Relaxed structures: Ca4In2N

In Ca4In2N, one N atom in 4 was replaced by C or Se. All runs used one cell of 28 atoms, in which the atoms and the lattice relaxed.

C substituting for N in Ca4In2N (I41/amd), 1 in 4, relaxed in PBEsol:
{"group": "C222", "cell": {"a": 6.896, "b": 29.012, "c": 6.896}, "sites": [["C", "2a", 0, 0, 0], ["Ca", "4g", 0, 0.0829, 0], ["Ca", "4g", 0, 0.2495, 0], ["Ca", "4h", 0, 0.2502, 0.5], ["Ca", "4h", 0, 0.4191, 0.5], ["Ca", "8l", 0.2486, 0.3304, 0.2507], ["Ca", "8l", 0.2492, 0.4986, 0.2508], ["In", "4g", 0, 0.4083, 0], ["In", "4h", 0, 0.0918, 0.5], ["In", "8l", 0.2495, 0.3391, 0.7493], ["N", "2c", 0, 0.5, 0.5], ["N", "4k", 0.25, 0.25, 0.2499]]}

Se substituting for N in Ca4In2N (I41/amd), 1 in 4, relaxed in PBEsol:
28
Lattice="-4.9516 4.9542 0 -4.954 -4.9567 0 -2.477 -2.4783 14.5564" pbc="T T T"
N -2.494 -2.471 0.015
Ca -2.492 0.005 0.003
N -2.489 2.481 0.015
Ca -4.969 -2.474 0.057
Ca -7.444 0.004 0.07
Ca -7.489 -2.539 2.318
Ca -2.448 -2.408 2.318
In -4.994 -4.955 2.55
In -4.943 0.008 2.55
In -4.969 -2.474 4.5
Ca -7.444 0.004 4.559
In -4.967 2.482 4.567
Ca -2.492 0.005 4.833
Ca -6.871 -2.685 7.26
Ca -3.066 -2.263 7.26
Ca -10.131 -0.573 7.322
Se -7.444 0.004 7.296
N -2.492 0.005 7.291
Ca -4.758 0.58 7.322
Ca -7.446 -4.952 9.747
In -4.969 -2.474 10.042
Ca -7.444 0.004 10.033
In -9.921 -2.475 10.062
In -7.44 -2.501 12.036
In -2.497 -2.446 12.036
Ca -5.05 -4.96 12.268
Ca -4.887 0.013 12.268
Ca -7.444 0.004 14.488
